Relaxed structures: Ba2AuIn3Al4

One point defect at a time was put into Ba2AuIn3Al4: In-on-Al antisite (site 2 of 3); Ba vacancy; N interstitial. The perfect cell has 30 atoms. Its lattice was held, and the atoms relaxed.

Ba2AuIn3Al4 (P-4m2), relaxed in r2SCAN:
{"group": "P-4m2", "cell": {"a": 4.721, "c": 11.484}, "sites": [["Al", "1c", 0.5, 0.5, 0.5], ["Al", "1d", 0, 0, 0.5], ["Al", "2g", 0, 0.5, 0.1198], ["Au", "1a", 0, 0, 0], ["Ba", "2g", 0, 0.5, 0.7541], ["In", "1b", 0.5, 0.5, 0], ["In", "2g", 0, 0.5, 0.3634]]}

Ba2AuIn3Al4 (P-4m2), relaxed in r2SCAN+D4:
{"group": "P-4m2", "cell": {"a": 4.689, "c": 11.49}, "sites": [["Al", "1c", 0.5, 0.5, 0.5], ["Al", "1d", 0, 0, 0.5], ["Al", "2g", 0, 0.5, 0.1204], ["Au", "1a", 0, 0, 0], ["Ba", "2g", 0, 0.5, 0.7542], ["In", "1b", 0.5, 0.5, 0], ["In", "2g", 0, 0.5, 0.363]]}

A neutral In-on-Al antisite (site 2 of 3) in Ba2AuIn3Al4 (P-4m2), 30-atom cell, relaxed in r2SCAN:
{"group": "C222", "cell": {"a": 6.677, "b": 20.03, "c": 11.484}, "sites": [["Al", "2c", 0, 0.5, 0.5], ["Al", "4h", 0, 0.1693, 0.5], ["Al", "4h", 0, 0.3303, 0.5], ["Al", "4k", 0.25, 0.25, 0.1187], ["Al", "8l", 0.2495, 0.4167, 0.8807], ["Au", "2a", 0, 0, 0], ["Au", "4g", 0, 0.3334, 0], ["Ba", "4k", 0.25, 0.25, 0.7569], ["Ba", "8l", 0.2481, 0.0829, 0.245], ["In", "2b", 0, 0.5, 0], ["In", "2d", 0, 0, 0.5], ["In", "4g", 0, 0.1664, 0], ["In", "4k", 0.25, 0.25, 0.3606], ["In", "8l", 0.2416, 0.4131, 0.6387]]}

A neutral In-on-Al antisite (site 2 of 3) in Ba2AuIn3Al4 (P-4m2), 30-atom cell, relaxed in PBEsol:
{"group": "C222", "cell": {"a": 6.596, "b": 19.787, "c": 11.378}, "sites": [["Al", "2c", 0, 0.5, 0.5], ["Al", "4h", 0, 0.1691, 0.5], ["Al", "4h", 0, 0.3305, 0.5], ["Al", "4k", 0.25, 0.25, 0.1193], ["Al", "8l", 0.2497, 0.4167, 0.8801], ["Au", "2a", 0, 0, 0], ["Au", "4g", 0, 0.3335, 0], ["Ba", "4k", 0.25, 0.25, 0.7563], ["Ba", "8l", 0.2481, 0.0829, 0.2454], ["In", "2b", 0, 0.5, 0], ["In", "2d", 0, 0, 0.5], ["In", "4g", 0, 0.1664, 0], ["In", "4k", 0.25, 0.25, 0.3595], ["In", "8l", 0.2418, 0.4132, 0.6398]]}

A neutral In-on-Al antisite (site 2 of 3) in Ba2AuIn3Al4 (P-4m2), 30-atom cell, relaxed in r2SCAN+D4:
{"group": "C222", "cell": {"a": 6.632, "b": 19.895, "c": 11.49}, "sites": [["Al", "2c", 0, 0.5, 0.5], ["Al", "4h", 0, 0.1691, 0.5], ["Al", "4h", 0, 0.3306, 0.5], ["Al", "4k", 0.25, 0.25, 0.1194], ["Al", "8l", 0.2495, 0.4166, 0.8802], ["Au", "2a", 0, 0, 0], ["Au", "4g", 0, 0.3333, 0], ["Ba", "4k", 0.25, 0.25, 0.7568], ["Ba", "8l", 0.248, 0.0829, 0.2449], ["In", "2b", 0, 0.5, 0], ["In", "2d", 0, 0, 0.5], ["In", "4g", 0, 0.1665, 0], ["In", "4k", 0.25, 0.25, 0.3604], ["In", "8l", 0.2417, 0.4133, 0.6393]]}

A neutral Ba vacancy in Ba2AuIn3Al4 (P-4m2), 30-atom cell, relaxed in r2SCAN:
29
Lattice="4.721 4.721 0 -4.721 9.442 0 0 0 11.4839" pbc="T T T"
In -2.361 7.082 0.002
Au 0 9.442 0.032
In 2.269 2.35 0.073
In 2.452 7.092 0.073
Al 2.361 4.721 1.371
Al -2.344 9.437 1.405
Al 2.344 9.447 1.405
Ba 0.017 7.081 2.832
Ba -0.017 11.803 2.832
In 2.361 4.721 4.107
In -2.305 4.675 4.173
In -2.416 9.488 4.173
Al 2.327 2.393 5.715
Al 0.037 4.693 5.723
Al 4.684 4.749 5.723
Al 2.394 7.049 5.715
Al -2.361 7.082 5.738
Al 0 9.442 5.732
In 0 2.361 7.321
In 0.02 7.069 7.315
In -0.02 11.815 7.315
Ba -2.364 4.728 8.658
Ba 2.361 4.721 8.694
Ba -2.357 9.435 8.658
Al 0 2.361 10.073
Al 0.036 7.121 10.142
Al -0.036 11.763 10.142
Au -0.035 4.729 11.407
Au -4.686 9.434 11.407

A neutral Ba vacancy in Ba2AuIn3Al4 (P-4m2), 30-atom cell, relaxed in PBEsol:
29
Lattice="4.664 4.664 0 -4.664 9.3279 0 0 0 11.3785" pbc="T T T"
Au 0 9.328 0.034
In 2.242 2.322 0.064
In 2.422 7.006 0.064
Al -2.334 4.672 1.395
Al 2.332 4.664 1.364
Al -2.33 9.32 1.395
Ba 0.018 6.998 2.807
Ba -0.018 11.658 2.807
In -2.273 4.618 4.123
In 2.332 4.664 4.063
In -2.391 9.374 4.123
Al 2.321 2.362 5.671
Al 0.036 4.659 5.68
Al 4.628 4.668 5.68
Al -2.332 6.996 5.683
Al 2.343 6.966 5.671
Al 0 9.328 5.675
In 0 2.332 7.249
In 0.01 6.994 7.271
In -0.01 11.662 7.271
Ba -2.332 4.669 8.577
Ba 2.332 4.664 8.6
Ba -2.332 9.323 8.577
Al 0 2.332 9.958
Al 0.039 7.032 10.04
Al -0.039 11.624 10.04
Au -0.02 4.666 11.315
Au -4.644 9.325 11.315
In -2.332 6.996 11.373

A neutral Ba vacancy in Ba2AuIn3Al4 (P-4m2), 30-atom cell, relaxed in r2SCAN+D4:
29
Lattice="4.6894 4.6894 0 -4.6894 9.3788 0 0 0 11.49" pbc="T T T"
In -2.345 7.034 0.005
Au 0 9.379 0.03
In 2.261 2.343 0.067
In 2.428 7.035 0.067
Al -2.343 4.688 1.409
Al 2.345 4.689 1.393
Al -2.346 9.381 1.409
Ba 0.018 7.036 2.834
Ba -0.018 11.722 2.834
In 2.345 4.689 4.114
In -2.284 4.641 4.167
In -2.405 9.427 4.167
Al 2.313 2.374 5.721
Al 0.035 4.664 5.729
Al 4.655 4.715 5.729
Al -2.345 7.034 5.737
Al 2.376 7.005 5.721
Al 0 9.379 5.73
In 0 2.345 7.329
In 0.017 7.025 7.321
In -0.017 11.733 7.321
Ba -2.347 4.696 8.663
Ba 2.345 4.689 8.688
Ba -2.342 9.372 8.663
Al 0 2.345 10.074
Al 0.032 7.073 10.136
Al -0.032 11.685 10.136
Au -0.021 4.697 11.422
Au -4.668 9.371 11.422

A neutral N interstitial in Ba2AuIn3Al4 (P-4m2), 30-atom cell, relaxed in r2SCAN:
31
Lattice="4.721 4.721 0 -4.721 9.442 0 0 0 11.4839" pbc="T T T"
Al -2.209 4.572 1.322
Al -2.274 9.322 1.278
Al 2.522 4.579 1.358
Ba 0.074 11.704 2.732
Ba 0.096 2.258 2.824
Ba 0.145 6.926 2.784
In -2.301 4.647 4.107
In -2.152 9.225 4.071
In 2.702 4.376 4.187
N 1.297 5.772 4.994
Al -2.393 6.957 5.725
Al -4.393 9.438 5.702
Al 0.117 9.477 5.722
Al -2.358 11.477 5.701
Al -0.132 4.999 5.827
Al 2.083 7.207 5.809
In -0.099 2.463 7.087
In -0.039 11.839 7.287
In -0.171 7.281 7.515
Ba 2.338 4.743 8.472
Ba -2.358 4.721 8.689
Ba -2.413 9.479 8.712
Al -0.02 2.402 9.957
Al -0.068 11.914 10.088
Al -0.031 7.131 10.235
Au 0.067 0.089 11.42
In 2.284 2.293 11.428
Au 0.154 4.693 11.444
In 2.428 6.923 11.444
In -2.441 6.938 11.476
Au 0.103 9.517 11.474

A neutral N interstitial in Ba2AuIn3Al4 (P-4m2), 30-atom cell, relaxed in PBEsol:
31
Lattice="4.664 4.664 0 -4.664 9.3279 0 0 0 11.3785" pbc="T T T"
Al -2.174 4.511 1.299
Al -2.244 9.219 1.265
Al 2.492 4.528 1.378
Ba 0.067 11.569 2.709
Ba 0.093 2.236 2.813
Ba 0.143 6.844 2.76
In -2.292 4.607 4.036
In -2.139 9.124 4.005
In 2.658 4.336 4.15
N 1.257 5.723 4.962
Al -2.36 6.888 5.672
Al -4.349 9.304 5.658
Al 0.098 9.356 5.669
Al -2.311 11.346 5.655
Al -0.161 4.9 5.781
Al 2.095 7.147 5.762
In -0.074 2.407 7.041
In -0.024 11.678 7.245
In -0.16 7.182 7.455
Ba 2.312 4.685 8.373
Ba -2.329 4.663 8.605
Ba -2.379 9.362 8.632
Al -0.017 2.374 9.836
Al -0.077 11.773 9.991
Al -0.024 7.037 10.143
Au 0.064 0.092 11.318
In 2.243 2.28 11.327
Au 0.16 4.625 11.332
In 2.413 6.823 11.331
In -2.418 6.859 11.367
Au 0.106 9.403 11.367

A neutral N interstitial in Ba2AuIn3Al4 (P-4m2), 30-atom cell, relaxed in r2SCAN+D4:
31
Lattice="4.6894 4.6894 0 -4.6894 9.3788 0 0 0 11.49" pbc="T T T"
Al -2.201 4.55 1.332
Al -2.265 9.268 1.29
Al 2.498 4.556 1.373
Ba 0.073 11.627 2.732
Ba 0.093 2.248 2.833
Ba 0.144 6.88 2.787
In -2.294 4.623 4.104
In -2.143 9.168 4.067
In 2.683 4.349 4.185
N 1.28 5.739 4.997
Al -2.375 6.917 5.729
Al -4.368 9.369 5.706
Al 0.109 9.412 5.725
Al -2.336 11.404 5.704
Al -0.14 4.956 5.83
Al 2.079 7.166 5.811
In -0.091 2.44 7.099
In -0.033 11.755 7.296
In -0.165 7.23 7.518
Ba 2.325 4.71 8.477
Ba -2.34 4.689 8.693
Ba -2.396 9.415 8.713
Al -0.013 2.377 9.952
Al -0.062 11.821 10.082
Al -0.022 7.072 10.227
Au 0.061 0.078 11.428
In 2.273 2.286 11.435
Au 0.145 4.653 11.448
In -2.418 6.901 11.48
In 2.42 6.883 11.451
Au 0.098 9.445 11.478
